Relaxed structures: RuCo3Si8

In RuCo3Si8 at 4 GPa, every Ru atom was replaced by Ni or Ir. Each began in the structure of RuCo3Si8, and the atoms and the lattice relaxed at 4 GPa within its symmetry.

RuCo3Si8 (R-3m), at 4 GPa, relaxed in LDA (SIESTA):
{"group": "R-3m", "cell": {"a": 3.714, "c": 38.039}, "sites": [["Co", "3a", 0, 0, 0], ["Co", "6c", 0, 0, 0.2536], ["Ru", "3b", 0, 0, 0.5], ["Si", "6c", 0, 0, 0.0596], ["Si", "6c", 0, 0, 0.1952], ["Si", "6c", 0, 0, 0.3134], ["Si", "6c", 0, 0, 0.4339]]}

NiCo3Si8 (R-3m), at 4 GPa, relaxed in r2SCAN (VASP):
{"group": "R-3m", "cell": {"a": 3.735, "c": 36.719}, "sites": [["Co", "3a", 0, 0, 0], ["Co", "6c", 0, 0, 0.2497], ["Ni", "3b", 0, 0, 0.5], ["Si", "6c", 0, 0, 0.062], ["Si", "6c", 0, 0, 0.1884], ["Si", "6c", 0, 0, 0.3124], ["Si", "6c", 0, 0, 0.4362]]}

NiCo3Si8 (R-3m), at 4 GPa, relaxed in PBEsol (VASP):
{"group": "R-3m", "cell": {"a": 3.735, "c": 36.713}, "sites": [["Co", "3a", 0, 0, 0], ["Co", "6c", 0, 0, 0.2497], ["Ni", "3b", 0, 0, 0.5], ["Si", "6c", 0, 0, 0.062], ["Si", "6c", 0, 0, 0.1885], ["Si", "6c", 0, 0, 0.3124], ["Si", "6c", 0, 0, 0.4362]]}

NiCo3Si8 (R-3m), at 4 GPa, relaxed in LDA (SIESTA):
{"group": "R-3m", "cell": {"a": 3.717, "c": 36.524}, "sites": [["Co", "3a", 0, 0, 0], ["Co", "6c", 0, 0, 0.2497], ["Ni", "3b", 0, 0, 0.5], ["Si", "6c", 0, 0, 0.062], ["Si", "6c", 0, 0, 0.1884], ["Si", "6c", 0, 0, 0.3124], ["Si", "6c", 0, 0, 0.4362]]}

IrCo3Si8 (R-3m), at 4 GPa, relaxed in r2SCAN (VASP):
{"group": "R-3m", "cell": {"a": 3.76, "c": 37.957}, "sites": [["Co", "3a", 0, 0, 0], ["Co", "6c", 0, 0, 0.2532], ["Ir", "3b", 0, 0, 0.5], ["Si", "6c", 0, 0, 0.06], ["Si", "6c", 0, 0, 0.1947], ["Si", "6c", 0, 0, 0.3135], ["Si", "6c", 0, 0, 0.4335]]}

IrCo3Si8 (R-3m), at 4 GPa, relaxed in PBEsol (VASP):
{"group": "R-3m", "cell": {"a": 3.761, "c": 37.906}, "sites": [["Co", "3a", 0, 0, 0], ["Co", "6c", 0, 0, 0.2532], ["Ir", "3b", 0, 0, 0.5], ["Si", "6c", 0, 0, 0.0601], ["Si", "6c", 0, 0, 0.1944], ["Si", "6c", 0, 0, 0.3136], ["Si", "6c", 0, 0, 0.4335]]}

IrCo3Si8 (R-3m), at 4 GPa, relaxed in LDA (SIESTA):
{"group": "R-3m", "cell": {"a": 3.742, "c": 37.751}, "sites": [["Co", "3a", 0, 0, 0], ["Co", "6c", 0, 0, 0.2533], ["Ir", "3b", 0, 0, 0.5], ["Si", "6c", 0, 0, 0.06], ["Si", "6c", 0, 0, 0.1945], ["Si", "6c", 0, 0, 0.3136], ["Si", "6c", 0, 0, 0.4333]]}
